Computed properties of Ca2MoWO8 (I-4)

Ca2MoWO8 was built from CaWO4 (I41/a) by replacing 50% of the W by Mo in an ordered pattern.

Method
We optimised the atoms and lattice with plane-wave LDA in our DFT code, keeping the symmetry. We then ran the hybrid PBE0@PBE (GPAW) on the result. For comparison we relaxed it with the machine-learned potential PET-OMat-S+D3(BJ).

Computing times, on virtual CPUs of a shared Intel Xeon (Granite Rapids) server
Method | k-points | One run
LDA (our DFT code) | 7×7×7 | 63 s on 1 CPU
r2SCAN (VASP) | 7×7×7 | not given
PBE0@PBE (GPAW) | 4×4×4 | not given
PET-OMat-S+D3(BJ) | n/a | under 1 s on 1 CPU
One run is the wall time to compute the 12-atom cell from scratch, at fixed geometry with those k-points, plus any analysis of its bands, orbitals and charges, which differs between methods.

Spin-orbit coupling is left out of the properties listed below, though the crystal holds W.

Structure
The crystal is tetragonal, I-4 (No. 82), with a = 5.144 Å, c = 11.037 Å. Its sites are O 8g (0.243, 0.160, 0.0880), 8g (0.160, 0.260, 0.3378); Ca 2d (1/2, 0, 1/4), 2b (0, 0, 1/2); Mo 2c (0, 1/2, 1/4); W 2a (0, 0, 0).

Stability
At 0 K, LDA finds no imaginary vibration at the zone centre.

Properties
Property | Method and value
Band gap (eV) | LDA gives 3.58, PBE0@PBE gives 6.19
Formation energy (eV/atom) | LDA gives −2.910
Volume per atom (Å³) | LDA gives 12.17, PET-OMat-S+D3(BJ) gives 13.11
Bulk modulus (GPa) | LDA gives 95, PET-OMat-S+D3(BJ) gives 81

In LDA the gap is direct; the valence edge is mainly O p; the conduction edge is mainly Mo d and O p.

Experiment
The measured lattice constant a is 5.2338 Å (Murai et al., 2023; on samples of about this composition whose sites are disordered), while LDA gives 5.144 Å for the parent's cell size. The measured lattice constant c is 11.4011 Å (Murai et al., 2023; on samples of about this composition whose sites are disordered), while LDA gives 11.037 Å for the parent's cell size.